Relaxed structures: MnFe5

In MnFe5, a fraction x of the Mn atoms was replaced by V. Every composition used one cell of 12 atoms with 2 of these sites, and the atoms and the lattice relaxed.

MnFe5 (P2/m), spin-polarized, relaxed in PBEsol:
{"group": "P2/m", "cell": {"a": 3.941, "b": 2.766, "c": 6.242, "beta": 108.35}, "sites": [["Fe", "1e", 0.5, 0.5, 0], ["Fe", "2m", 0.3334, 0, 0.6668], ["Fe", "2n", 0.1663, 0.5, 0.3327], ["Mn", "1a", 0, 0, 0]]}

MnFe5 (P2/m), spin-polarized, relaxed in HSE06 (doubtful):
{"group": "P2/m", "cell": {"a": 4.137, "b": 3.022, "c": 6.648, "beta": 108.07}, "sites": [["Fe", "1e", 0.5, 0.5, 0], ["Fe", "2m", 0.3404, 0, 0.6815], ["Fe", "2n", 0.1743, 0.5, 0.3482], ["Mn", "1a", 0, 0, 0]]}

MnVFe10 (C2/m), spin-polarized, relaxed in r2SCAN (doubtful):
{"group": "C2/m", "cell": {"a": 8.151, "b": 5.781, "c": 6.449, "beta": 108.34}, "sites": [["Fe", "4e", 0.25, 0.25, 0], ["Fe", "4i", 0.1639, 0.5, 0.6709], ["Fe", "4i", 0.1711, 0, 0.6695], ["Fe", "8j", 0.0856, 0.2485, 0.3423], ["Mn", "2b", 0, 0.5, 0], ["V", "2a", 0, 0, 0]]}

VFe5 (P2/m), spin-polarized, relaxed in PBEsol (doubtful):
{"group": "P2/m", "cell": {"a": 3.929, "b": 2.87, "c": 6.223, "beta": 108.38}, "sites": [["Fe", "1e", 0.5, 0.5, 0], ["Fe", "2m", 0.3329, 0, 0.6658], ["Fe", "2n", 0.1669, 0.5, 0.3337], ["V", "1a", 0, 0, 0]]}
